Monoclinic Zr2NiSi from first principles

Zr2NiSi was modelled from Zr2CoGe (P21/m) by replacing Co by Ni, then replacing Ge by Si.

Method
The geometry is from r2SCAN (500 eV cutoff) under symmetry constraints. Values from the hybrid HSE06, PBEsol and the machine-learned potential MACE-MPA-0 follow a separate relaxation.

Computing times, on virtual CPUs of a shared AMD EPYC server
Method | k-points | One run
r2SCAN | 7×9×5 | 80 s on 1 CPU
PBEsol | 7×9×5 | 42 s on 1 CPU
r2SCAN+rVV10 | 7×9×5 | 48 s on 1 CPU
HSE06 | 6×7×4 | 47 s on 4 CPUs
MACE-MPA-0 | n/a | under 1 s on 1 CPU
One run is the wall time to compute the 8-atom cell from scratch, at fixed geometry with those k-points, plus any analysis of its bands, orbitals and charges, which differs between methods.

The properties listed below are for a state with no moment on Ni. HSE06 tends to make a metal's bands too wide and its moments too large, so a GGA is often nearer to measurement. The density of states is a broadened average over interpolated bands, and can be 20% or more from the value at the Fermi level itself.

Structure
The crystal is monoclinic (P21/m). Its primitive cell in fractional coordinates:
a, b, c = 5.372, 3.691, 7.548 Å; α, β, γ = 90°, 110.93°, 90°
Ni 0.6439 0.75 0.2931
Ni 0.3561 0.25 0.7069
Si 0.6496 0.75 0.7892
Si 0.3504 0.25 0.2108
Zr 0.2113 0.75 0.437
Zr 0.7887 0.25 0.5631
Zr 0.2127 0.75 0.9178
Zr 0.7873 0.25 0.0822

Properties
Property | r2SCAN | HSE06 | PBEsol | MACE-MPA-0
Formation energy (eV/atom) | −0.735 | −0.737 | −0.747 | −0.710
Volume per atom (Å³) | 17.48 | 17.35 | 17.03 | 17.51
Bulk modulus (GPa) | n/a | n/a | 147 | 125
Density of states at E_F (states/eV per atom) | 0.86 | 0.64 | 0.98 | n/a
Shear modulus (GPa) | n/a | n/a | 62 | 46
Debye temperature from elasticity (K) | n/a | n/a | 398 | 346
Highest phonon at Γ (cm⁻¹) | 350 | 353 | 358 | 307

It has no band gap in r2SCAN, and the states at the Fermi level are mainly Zr d. It has none in HSE06 either.

Stability
At 0 K, r2SCAN finds no imaginary vibration at the zone centre.